Relaxed structures: InAl2P3

In InAl2P3, every In atom was replaced by Ga or Sb. Each began in the structure of InAl2P3, and the atoms and the lattice relaxed within its symmetry.

InAl2P3 (P3m1), relaxed in LDA:
{"group": "P3m1", "cell": {"a": 3.933, "c": 9.643}, "sites": [["Al", "1a", 0, 0, 0.0067], ["Al", "1c", "2/3", "1/3", 0.3275], ["In", "1b", "1/3", "2/3", 0.6647], ["P", "1a", 0, 0, 0.7645], ["P", "1b", "1/3", "2/3", 0.4034], ["P", "1c", "2/3", "1/3", 0.0831]]}

GaAl2P3 (P3m1), relaxed in LDA:
{"group": "P3m1", "cell": {"a": 3.833, "c": 9.388}, "sites": [["Al", "1a", 0, 0, 0.9995], ["Al", "1c", "2/3", "1/3", 0.334], ["Ga", "1b", "1/3", "2/3", 0.6666], ["P", "1a", 0, 0, 0.7493], ["P", "1b", "1/3", "2/3", 0.4173], ["P", "1c", "2/3", "1/3", 0.0832]]}

SbAl2P3 (P3m1), unstable to distortion according to a learned potential, relaxed in LDA:
{"group": "P3m1", "cell": {"a": 3.847, "c": 10.67}, "sites": [["Al", "1a", 0, 0, 0.0187], ["Al", "1c", "2/3", "1/3", 0.3106], ["P", "1a", 0, 0, 0.7939], ["P", "1b", "1/3", "2/3", 0.3771], ["P", "1c", "2/3", "1/3", 0.084], ["Sb", "1b", "1/3", "2/3", 0.6657]]}

GaAl2P3 (P3m1), held on the lattice of InAl2P3, relaxed in LDA:
{"group": "P3m1", "cell": {"a": 3.933, "c": 9.643}, "sites": [["Al", "1a", 0, 0, 0.9996], ["Al", "1c", "2/3", "1/3", 0.3341], ["Ga", "1b", "1/3", "2/3", 0.6664], ["P", "1a", 0, 0, 0.7495], ["P", "1b", "1/3", "2/3", 0.4172], ["P", "1c", "2/3", "1/3", 0.0833]]}
